Relaxed structures: MgCdSeTe

In MgCdSeTe, a fraction x of the Te atoms was replaced by S. Every composition used one cell of 8 atoms with 2 of these sites, and the atoms and the lattice relaxed.

MgCdSeTe (Cc), relaxed in r2SCAN+D4:
{"group": "Cc", "cell": {"a": 8.832, "b": 8.83, "c": 7.641, "beta": 125.12}, "sites": [["Cd", "4a", 0.4758, 0.134, 0.0006], ["Mg", "4a", 0.0001, 0.1096, 0.9997], ["Se", "4a", 0.1068, 0.1206, 0.75], ["Te", "4a", 0.1163, 0.3695, 0.2504]]}

Mg2Cd2Se2TeS (P1), relaxed in PBEsol:
8
Lattice="4.2742 -4.2752 0.0016 4.2793 4.2803 -0.0042 -4.2669 -0.0067 6.0479" pbc="T T T"
Mg 4.471 -3.325 0.132
Cd 4.338 1.162 0.06
Se 2.284 -3.227 1.513
S 2.229 1.105 1.509
Mg 2.13 3.145 2.883
Cd 2.333 -0.995 2.962
Te 0.062 -1.123 4.536
Se 0.169 3.257 4.53

Mg2Cd2Se2TeS (P1), relaxed in r2SCAN+D4:
8
Lattice="4.288 -4.2885 0.0085 4.29 4.2905 -0.009 -4.2776 -0.0134 6.0521" pbc="T T T"
Mg 4.48 -3.333 0.134
Cd 4.349 1.166 0.063
Se 2.304 -3.258 1.519
S 2.215 1.118 1.509
Mg 2.139 3.151 2.887
Cd 2.346 -1.004 2.963
Te 0.059 -1.141 4.541
Se 0.181 3.268 4.53

MgCdSeS (Cc), relaxed in PBEsol:
{"group": "Cc", "cell": {"a": 8.292, "b": 8.291, "c": 7.188, "beta": 125.12}, "sites": [["Cd", "4a", 0.2447, 0.1313, 0.9997], ["Mg", "4a", 0.229, 0.3843, 0.5], ["S", "4a", 0.1176, 0.3801, 0.7499], ["Se", "4a", 0.1069, 0.1307, 0.2497]]}

MgCdSeS (Cc), relaxed in r2SCAN+D4:
{"group": "Cc", "cell": {"a": 8.312, "b": 8.312, "c": 7.187, "beta": 125.09}, "sites": [["Cd", "4a", 0.2447, 0.1315, 0.9997], ["Mg", "4a", 0.2294, 0.3838, 0.4999], ["S", "4a", 0.1189, 0.382, 0.7498], ["Se", "4a", 0.1052, 0.1319, 0.2498]]}
